Relaxed structures: LaPbO2Cl

Films of LaPbO2Cl were cut with (001) or (010) faces. Each has the bulk's composition, and bare surfaces. Indices refer to the conventional cell of the ordered crystal (P21/m). The in-plane lattice was held at the bulk's, and all atoms relaxed.

LaPbO2Cl (P21/m), relaxed in PBEsol (our DFT code):
{"group": "P2_1/m", "cell": {"a": 6.867, "b": 4.076, "c": 8.294, "beta": 108.08}, "sites": [["Cl", "2e", 0.4405, 0.25, 0.8036], ["La", "2e", 0.1683, 0.75, 0.9086], ["O", "2e", 0.0038, 0.25, 0.38], ["O", "2e", 0.0076, 0.75, 0.1221], ["Pb", "2e", 0.1848, 0.75, 0.4317]]}

LaPbO2Cl (P21/m), relaxed in PBEsol+D3 (SIESTA):
{"group": "P2_1/m", "cell": {"a": 6.782, "b": 4.076, "c": 8.326, "beta": 108.54}, "sites": [["Cl", "2e", 0.4397, 0.25, 0.8003], ["La", "2e", 0.1682, 0.75, 0.9077], ["O", "2e", 0.0069, 0.25, 0.3808], ["O", "2e", 0.0122, 0.75, 0.1237], ["Pb", "2e", 0.194, 0.75, 0.4353]]}

The (001) surface of LaPbO2Cl (P21/m), 15.8 Å film, relaxed in HSE06 (our DFT code):
20
Lattice="6.9949 0 0 0 4.1013 0 0 0 27.69" pbc="T T F"
Pb 3.846 1.025 6.633
O 4.868 3.076 6.872
Cl 0.832 1.025 8.308
O 4.408 1.025 8.831
La 5.601 3.076 9.001
La 2.819 1.025 10.617
O 3.974 3.076 10.789
Cl 0.643 3.076 11.368
O 3.343 1.025 12.876
Pb 4.469 3.076 13.219
Pb 1.651 1.025 14.471
O 2.777 3.076 14.814
Cl 5.476 1.025 16.322
O 2.145 1.025 16.901
La 3.301 3.076 17.073
La 0.519 1.025 18.689
O 1.712 3.076 18.859
Cl 5.287 3.076 19.382
O 1.252 1.025 20.818
Pb 2.274 3.076 21.057

The (001) surface of LaPbO2Cl (P21/m), 15.8 Å film, relaxed in PBEsol (our DFT code):
20
Lattice="6.8671 0 0 0 4.0765 0 0 0 27.69" pbc="T T F"
Pb 3.68 1.019 6.701
O 4.736 3.057 6.911
Cl 0.826 1.019 8.339
O 4.32 1.019 8.888
La 5.506 3.057 9.029
La 2.752 1.019 10.661
O 3.919 3.057 10.822
Cl 0.62 3.057 11.402
O 3.302 1.019 12.894
Pb 4.436 3.057 13.227
Pb 1.572 1.019 14.463
O 2.706 3.057 14.796
Cl 5.387 1.019 16.288
O 2.089 1.019 16.868
La 3.256 3.057 17.029
La 0.501 1.019 18.661
O 1.688 3.057 18.802
Cl 5.182 3.057 19.351
O 1.271 1.019 20.779
Pb 2.328 3.057 20.989

The (001) surface of LaPbO2Cl (P21/m), 15.8 Å film, relaxed in r2SCAN (our DFT code):
20
Lattice="6.9702 0 0 0 4.0975 0 0 0 27.69" pbc="T T F"
Pb 3.845 1.024 6.633
O 4.889 3.073 6.871
Cl 0.874 1.024 8.297
O 4.419 1.024 8.833
La 5.628 3.073 9.006
La 2.834 1.024 10.629
O 4.006 3.073 10.809
Cl 0.666 3.073 11.394
O 3.35 1.024 12.891
Pb 4.484 3.073 13.243
Pb 1.614 1.024 14.447
O 2.748 3.073 14.799
Cl 5.432 1.024 16.296
O 2.092 1.024 16.881
La 3.264 3.073 17.061
La 0.47 1.024 18.684
O 1.679 3.073 18.857
Cl 5.224 3.073 19.393
O 1.209 1.024 20.819
Pb 2.253 3.073 21.057

The (001) surface of LaPbO2Cl (P21/m), 15.8 Å film, relaxed in PBEsol+D3 (SIESTA):
20
Lattice="6.7825 0 0 0 4.0757 0 0 0 27.69" pbc="T T F"
Pb 3.683 1.019 6.653
O 4.776 3.057 6.87
Cl 0.913 1.019 8.319
O 4.345 1.019 8.88
La 5.528 3.057 9.015
La 2.791 1.019 10.668
O 3.966 3.057 10.835
Cl 0.662 3.057 11.426
O 3.305 1.019 12.909
Pb 4.452 3.057 13.273
Pb 1.482 1.019 14.417
O 2.628 3.057 14.781
Cl 5.271 1.019 16.264
O 1.967 1.019 16.855
La 3.142 3.057 17.022
La 0.406 1.019 18.675
O 1.589 3.057 18.81
Cl 5.02 3.057 19.371
O 1.158 1.019 20.82
Pb 2.251 3.057 21.037

The (010) surface of LaPbO2Cl (P21/m), 8.2 Å film, relaxed in HSE06 (our DFT code):
20
Lattice="8.3586 0.0362 0 -2.1217 6.6656 0 0 0 19.115" pbc="T T F"
Cl 5.984 2.841 6.367
O 1.032 6.288 6.519
O 5.252 6.288 6.621
La -1.035 5.35 6.681
Pb 3.097 5.286 6.723
Pb 3.207 1.064 8.299
La 7.238 1.048 8.382
O -1.096 6.623 8.546
Cl 0.455 3.617 8.635
O 3.068 6.527 8.558
Cl 5.782 3.085 10.48
O 7.333 0.079 10.569
O 3.169 0.175 10.557
La -1.001 5.654 10.733
Pb 3.029 5.638 10.816
Pb 3.14 1.415 12.392
La 7.272 1.352 12.434
O 0.985 0.414 12.494
O 5.205 0.413 12.596
Cl 0.253 3.861 12.748

The (010) surface of LaPbO2Cl (P21/m), 8.2 Å film, relaxed in PBEsol (our DFT code):
20
Lattice="8.2939 0.0022 0 -2.1321 6.5277 0 0 0 19.115" pbc="T T F"
O 0.98 6.267 6.481
Cl 5.685 2.891 6.646
La -1.068 5.339 6.648
O 5.185 6.293 6.577
Pb 3.052 5.249 6.66
Pb 3.192 1.118 8.339
La 7.168 1.068 8.437
O 0.999 0.001 8.545
Cl 0.447 3.615 8.546
O 3.019 6.389 8.568
O 3.142 0.141 10.548
Cl 5.714 2.915 10.569
O 5.163 6.529 10.57
La -1.006 5.462 10.678
Pb 2.97 5.412 10.776
O 0.977 0.236 12.538
La 7.23 1.191 12.467
Pb 3.11 1.281 12.455
Cl 0.477 3.639 12.469
O 5.181 0.262 12.634

The (010) surface of LaPbO2Cl (P21/m), 8.2 Å film, relaxed in r2SCAN (our DFT code):
20
Lattice="8.3646 -0.0014 0 -2.1531 6.6293 0 0 0 19.115" pbc="T T F"
Cl 5.889 2.815 6.442
O 1.008 6.283 6.507
O 5.215 6.256 6.611
Pb 3.059 5.242 6.718
La -1.069 5.356 6.656
Pb 3.224 1.088 8.314
La 7.234 1.034 8.403
O -1.126 6.614 8.538
Cl 0.454 3.633 8.623
O 3.033 6.466 8.571
O 3.178 0.161 10.544
Cl 5.757 2.994 10.492
O 7.337 0.014 10.577
La -1.023 5.594 10.712
Pb 2.987 5.54 10.801
Pb 3.153 1.386 12.397
O 0.997 0.372 12.504
La 7.281 1.272 12.459
O 5.203 0.345 12.608
Cl 0.323 3.813 12.673

The (010) surface of LaPbO2Cl (P21/m), 8.2 Å film, relaxed in PBEsol+D3 (SIESTA):
20
Lattice="8.3263 -0.0103 0 -2.1496 6.4322 0 0 0 19.115" pbc="T T F"
O 0.953 6.316 6.429
Pb 3.058 5.287 6.545
O 5.216 6.353 6.517
La -1.079 5.364 6.603
Cl 5.591 2.962 6.8
Pb 3.206 1.192 8.394
O 1 0.049 8.55
La 7.195 1.096 8.472
Cl 0.484 3.615 8.479
O 3.028 6.318 8.549
O 3.149 0.104 10.566
Cl 5.692 2.807 10.636
La -1.019 5.326 10.643
O 5.176 6.373 10.565
Pb 2.971 5.23 10.721
Cl 0.585 3.46 12.315
La 7.256 1.058 12.512
O 0.961 0.069 12.598
Pb 3.119 1.135 12.57
O 5.224 0.106 12.686
